Relaxed structures: SrIr2In9

One point defect at a time was put into SrIr2In9: In vacancy (10-fold site); Ir vacancy; In-on-Ir antisite. The perfect cell has 36 atoms. Its lattice was held, and the atoms relaxed.

A neutral In vacancy (10-fold site) in SrIr2In9 (P6/mmm), 36-atom cell, relaxed in r2SCAN:
35
Lattice="4.4632 -7.7304 -4.2509 -8.9263 0 -4.2509 4.4632 7.7304 -4.2509" pbc="T T T"
In -2.016 3.706 -8.764
In 2.01 3.655 -8.733
Ir -0.048 -5.057 -8.501
In 2.22 -3.825 -8.476
Ir 4.463 -2.526 -8.502
Sr -0.036 -0.188 -8.487
In 4.463 0.063 -8.502
Ir -4.415 2.673 -8.502
Sr -4.427 7.543 -8.516
Ir 0.011 5.269 -8.38
In -2.447 -4.025 -8.24
In 4.454 4.577 -6.453
In -1.747 -6.224 -6.368
In 1.68 -6.069 -6.356
In 4.467 -4.504 -6.373
In -6.091 -1.627 -6.387
In -2.835 -1.627 -6.366
In 2.719 -1.556 -6.355
In 6.179 -1.604 -6.365
In 6.211 1.507 -6.384
In -6.178 1.656 -6.362
In -2.749 1.656 -6.391
In 2.784 1.661 -6.397
In -0.004 3.226 -6.379
In -4.463 4.55 -6.376
In -1.715 6.127 -6.387
In 1.744 6.174 -6.398
In 0.009 -3.153 -6.3
Ir 4.452 -2.461 -4.373
Ir 0 -5.06 -4.251
Sr 0 0.007 -4.251
In -4.418 0.095 -4.265
In 2.244 3.905 -4.277
In 4.418 0.095 -4.237
In 2.453 -4.075 -4.02

A neutral In vacancy (10-fold site) in SrIr2In9 (P6/mmm), 36-atom cell, relaxed in PBEsol:
35
Lattice="4.4491 -7.7061 -4.1871 -8.8982 0 -4.1871 4.4491 7.7061 -4.1871" pbc="T T T"
In 1.996 3.634 -8.615
In -2.001 3.687 -8.648
Ir -0.049 -5.039 -8.367
Ir 4.449 -2.52 -8.374
Sr -0.02 -0.192 -8.357
In 4.449 0.058 -8.374
Ir -4.4 2.668 -8.381
In 2.211 -3.81 -8.344
Ir 0.013 5.254 -8.263
In -2.448 -4.019 -8.1
In 4.439 4.576 -6.365
In -1.74 -6.221 -6.275
In 1.687 -6.056 -6.26
In 4.455 -4.496 -6.278
In -6.088 -1.607 -6.29
In -2.81 -1.607 -6.271
In 2.703 -1.55 -6.256
In 6.171 -1.6 -6.264
In 6.189 1.485 -6.286
In 2.762 1.65 -6.301
In -6.166 1.655 -6.266
In -2.732 1.655 -6.295
In -0.006 3.21 -6.283
In -4.449 4.546 -6.281
In -1.722 6.106 -6.297
In 1.746 6.156 -6.306
In 0.01 -3.131 -6.197
Ir 4.436 -2.453 -4.298
Ir 0 -5.049 -4.187
Sr 0 0.032 -4.187
In -4.404 0.096 -4.206
In 4.404 0.096 -4.168
In 2.238 3.896 -4.217
Sr 4.469 7.514 -4.205
In 2.453 -4.073 -3.946

A neutral Ir vacancy in SrIr2In9 (P6/mmm), 36-atom cell, relaxed in r2SCAN:
{"group": "R32", "cell": {"a": 15.461, "c": 12.753}, "sites": [["In", "9d", 0, 0.4603, 0], ["In", "9d", 0, 0.8701, 0], ["In", "9e", 0, 0.1491, 0.5], ["In", "18f", 0.0005, 0.8717, 0.3282], ["In", "18f", 0.0028, 0.17, 0.1616], ["In", "18f", 0.0048, 0.462, 0.335], ["Ir", "6c", 0, 0, 0.1676], ["Ir", "9e", 0, 0.326, 0.5], ["Sr", "9e", 0, 0.6816, 0.5]]}

A neutral Ir vacancy in SrIr2In9 (P6/mmm), 36-atom cell, relaxed in PBEsol:
{"group": "R32", "cell": {"a": 15.412, "c": 12.561}, "sites": [["In", "9d", 0, 0.1481, 0], ["In", "9e", 0, 0.4614, 0.5], ["In", "9e", 0, 0.8693, 0.5], ["In", "18f", 0.0002, 0.8706, 0.8274], ["In", "18f", 0.0032, 0.1703, 0.6609], ["In", "18f", 0.0053, 0.4627, 0.8357], ["Ir", "6c", 0, 0, 0.3328], ["Ir", "9d", 0, 0.3253, 0], ["Sr", "9d", 0, 0.6811, 0]]}

A neutral In-on-Ir antisite in SrIr2In9 (P6/mmm), 36-atom cell, relaxed in r2SCAN:
{"group": "R3", "cell": {"a": 15.461, "c": 12.753}, "sites": [["In", "3a", 0, 0, 0.442], ["In", "9b", 0.0005, 0.1691, 0.6649], ["In", "9b", 0.0014, 0.458, 0.8296], ["In", "9b", 0.0028, 0.1565, 0.3227], ["In", "9b", 0.0047, 0.1698, 0.9879], ["In", "9b", 0.1258, 0.334, 0.4952], ["In", "9b", 0.1277, 0.1273, 0.157], ["In", "9b", 0.1297, 0.337, 0.8219], ["In", "9b", 0.1303, 0.1285, 0.827], ["In", "9b", 0.1645, 0.6669, 0.2039], ["Ir", "3a", 0, 0, 0.6604], ["Ir", "3a", 0, 0, 0.9993], ["Ir", "9b", 0.0063, 0.3385, 0.9947], ["Sr", "9b", 0.0334, 0.6929, 0.9958]]}

A neutral In-on-Ir antisite in SrIr2In9 (P6/mmm), 36-atom cell, relaxed in PBEsol:
{"group": "R3", "cell": {"a": 15.412, "c": 12.561}, "sites": [["In", "3a", 0, 0, 0.1087], ["In", "9b", 0.0007, 0.1693, 0.3301], ["In", "9b", 0.0015, 0.1557, 0.9905], ["In", "9b", 0.0024, 0.4592, 0.4956], ["In", "9b", 0.0052, 0.1699, 0.6532], ["In", "9b", 0.126, 0.3338, 0.1604], ["In", "9b", 0.1279, 0.1275, 0.8236], ["In", "9b", 0.1306, 0.3376, 0.487], ["In", "9b", 0.1316, 0.1298, 0.4926], ["In", "9b", 0.1631, 0.667, 0.8718], ["Ir", "3a", 0, 0, 0.3277], ["Ir", "3a", 0, 0, 0.6649], ["Ir", "9b", 0.0063, 0.3383, 0.6599], ["Sr", "9b", 0.0338, 0.6933, 0.6622]]}
